Relaxed structures: SnGeSSe

One point defect at a time was put into SnGeSSe: Ge vacancy; Sn vacancy; Sn interstitial. The perfect cell has 28 atoms. Its lattice was held, and the atoms relaxed.

A neutral Ge vacancy in SnGeSSe (R3m), 28-atom cell, relaxed in r2SCAN (VASP):
{"group": "R3", "cell": {"a": 10.531, "c": 21.564}, "sites": [["Ge", "9b", 0.0478, 0.2459, 0.729], ["Ge", "9b", 0.1461, 0.724, 0.0607], ["S", "3a", 0, 0, 0.8285], ["S", "9b", 0.0506, 0.24, 0.4969], ["S", "9b", 0.1445, 0.726, 0.8272], ["Se", "3a", 0, 0, 0.3349], ["Se", "9b", 0.0488, 0.2484, 0.9983], ["Se", "9b", 0.1344, 0.7061, 0.3349], ["Sn", "3a", 0, 0, 0.5601], ["Sn", "9b", 0.0449, 0.2378, 0.2275], ["Sn", "9b", 0.1415, 0.7083, 0.561]]}

A neutral Ge vacancy in SnGeSSe (R3m), 28-atom cell, relaxed in PBEsol (GPAW) (doubtful: it relaxed to a cell whose proportions differ from the given one's by over 8%):
{"group": "R3", "cell": {"a": 10.522, "c": 19.864}, "sites": [["Ge", "9b", 0.0572, 0.2458, 0.4535], ["Ge", "9b", 0.1402, 0.7173, 0.7833], ["S", "3a", 0, 0, 0.5317], ["S", "9b", 0.0493, 0.2417, 0.2037], ["S", "9b", 0.1369, 0.7291, 0.5331], ["Se", "3a", 0, 0, 0.0488], ["Se", "9b", 0.0505, 0.2479, 0.7086], ["Se", "9b", 0.1346, 0.7091, 0.0428], ["Sn", "3a", 0, 0, 0.2778], ["Sn", "9b", 0.0416, 0.2366, 0.9475], ["Sn", "9b", 0.1447, 0.7121, 0.2798]]}

A neutral Sn vacancy in SnGeSSe (R3m), 28-atom cell, relaxed in r2SCAN (VASP):
{"group": "R3", "cell": {"a": 10.531, "c": 21.564}, "sites": [["Ge", "3a", 0, 0, 0.4938], ["Ge", "9b", 0.0319, 0.2442, 0.1656], ["Ge", "9b", 0.1352, 0.7007, 0.4908], ["S", "3a", 0, 0, 0.2584], ["S", "9b", 0.0488, 0.2611, 0.9146], ["S", "9b", 0.1341, 0.7047, 0.2572], ["Se", "3a", 0, 0, 0.7597], ["Se", "9b", 0.0577, 0.2403, 0.4334], ["Se", "9b", 0.1495, 0.731, 0.7629], ["Sn", "9b", 0.0476, 0.242, 0.6545], ["Sn", "9b", 0.1454, 0.7244, 0.9864]]}

A neutral Sn interstitial in SnGeSSe (R3m), 28-atom cell, relaxed in r2SCAN (VASP):
{"group": "R3", "cell": {"a": 10.531, "c": 21.564}, "sites": [["Ge", "3a", 0, 0, 0.1292], ["Ge", "9b", 0.045, 0.2258, 0.73], ["Ge", "9b", 0.14, 0.7062, 0.0633], ["S", "3a", 0, 0, 0.8062], ["S", "9b", 0.0419, 0.2367, 0.4967], ["S", "9b", 0.1417, 0.7518, 0.8127], ["Se", "3a", 0, 0, 0.3407], ["Se", "9b", 0.0417, 0.4409, 0.6625], ["Se", "9b", 0.1249, 0.6969, 0.3273], ["Sn", "3a", 0, 0, 0.5649], ["Sn", "3a", 0, 0, 0.9982], ["Sn", "9b", 0.0456, 0.2336, 0.2244], ["Sn", "9b", 0.1552, 0.7181, 0.552]]}

A neutral Sn interstitial in SnGeSSe (R3m), 28-atom cell, relaxed in PBEsol (GPAW) (doubtful: it relaxed to a cell whose proportions differ from the given one's by over 8%):
{"group": "R3", "cell": {"a": 10.522, "c": 19.864}, "sites": [["Ge", "3a", 0, 0, 0.8545], ["Ge", "9b", 0.0405, 0.2291, 0.4487], ["Ge", "9b", 0.142, 0.7039, 0.7852], ["S", "3a", 0, 0, 0.5175], ["S", "9b", 0.0406, 0.2404, 0.1992], ["S", "9b", 0.1278, 0.7364, 0.5218], ["Se", "3a", 0, 0, 0.0468], ["Se", "9b", 0.047, 0.4461, 0.3747], ["Se", "9b", 0.1302, 0.7018, 0.0352], ["Sn", "3a", 0, 0, 0.2774], ["Sn", "3a", 0, 0, 0.7181], ["Sn", "9b", 0.0625, 0.2407, 0.945], ["Sn", "9b", 0.1541, 0.7198, 0.2721]]}
